Relaxed structures: LiCoO2

Films of LiCoO2 with (11-20) faces were cut to different thicknesses. Each has the bulk's composition, and bare surfaces. The in-plane lattice was held at the bulk's, and all atoms relaxed.

The (11-20) surface of LiCoO2 (R-3m), 4.3 Å film, relaxed in PBE (Quantum ESPRESSO):
12
Lattice="4.961 0.0029 0 -1.6397 4.6556 0 0 0 15.848" pbc="T T F"
Li -0.82 2.328 6.539
O 1.063 1.122 6.571
O 2.259 3.537 6.571
Co 2.481 0.001 6.66
Li 0 0 7.924
O 3.235 1.231 7.924
Co 1.661 2.329 7.924
O 0.086 3.427 7.924
Co 2.481 0.001 9.188
O 1.063 1.122 9.277
Li -0.82 2.328 9.309
O 2.259 3.537 9.277

The (11-20) surface of LiCoO2 (R-3m), 5.7 Å film, relaxed in PBE (Quantum ESPRESSO):
16
Lattice="4.961 0.0029 0 -1.6397 4.6556 0 0 0 17.2719" pbc="T T F"
Co 2.481 0.001 6.61
O 1.018 1.152 6.568
Li -0.82 2.328 6.632
O 2.304 3.507 6.568
Li 0 0 7.752
O 3.159 1.168 7.887
Co 1.661 2.329 7.874
O 0.162 3.491 7.887
Co 2.481 0.001 9.398
O 0.982 1.163 9.385
O 2.339 3.496 9.385
Li -0.82 2.328 9.52
Li 0 0 10.64
O 3.123 1.179 10.703
Co 1.661 2.329 10.662
O 0.198 3.479 10.703

The (11-20) surface of LiCoO2 (R-3m), 7.1 Å film, relaxed in PBE (Quantum ESPRESSO):
20
Lattice="4.961 0.0029 0 -1.6397 4.6556 0 0 0 18.6959" pbc="T T F"
Co 2.481 0.001 6.595
O 1.01 1.15 6.577
Li -0.82 2.328 6.618
O 2.312 3.509 6.577
Li 0 0 7.852
O 3.153 1.15 7.921
Co 1.661 2.329 7.876
O 0.169 3.508 7.921
Co 2.481 0.001 9.348
O 0.972 1.199 9.348
Li -0.82 2.328 9.348
O 2.349 3.46 9.348
Li 0 0 10.844
O 3.153 1.15 10.775
Co 1.661 2.329 10.82
O 0.169 3.508 10.775
Co 2.481 0.001 12.101
O 1.01 1.15 12.119
Li -0.82 2.328 12.078
O 2.312 3.509 12.119

The (11-20) surface of LiCoO2 (R-3m), 8.5 Å film, relaxed in PBE (Quantum ESPRESSO):
24
Lattice="4.961 0.0029 0 -1.6397 4.6556 0 0 0 20.1199" pbc="T T F"
Co 2.481 0.001 6.595
O 1.011 1.155 6.573
Li -0.82 2.328 6.636
O 2.311 3.503 6.573
Li 0 0 7.796
O 3.155 1.149 7.908
Co 1.661 2.329 7.873
O 0.166 3.509 7.908
Co 2.481 0.001 9.352
O 0.977 1.208 9.368
O 2.344 3.451 9.368
Li -0.82 2.328 9.452
Li 0 0 10.668
O 3.164 1.123 10.752
Co 1.661 2.329 10.768
O 0.157 3.536 10.752
Co 2.481 0.001 12.247
O 0.986 1.182 12.212
O 2.336 3.477 12.212
Li -0.82 2.328 12.324
Li 0 0 13.484
O 3.13 1.175 13.547
Co 1.661 2.329 13.525
O 0.191 3.483 13.547
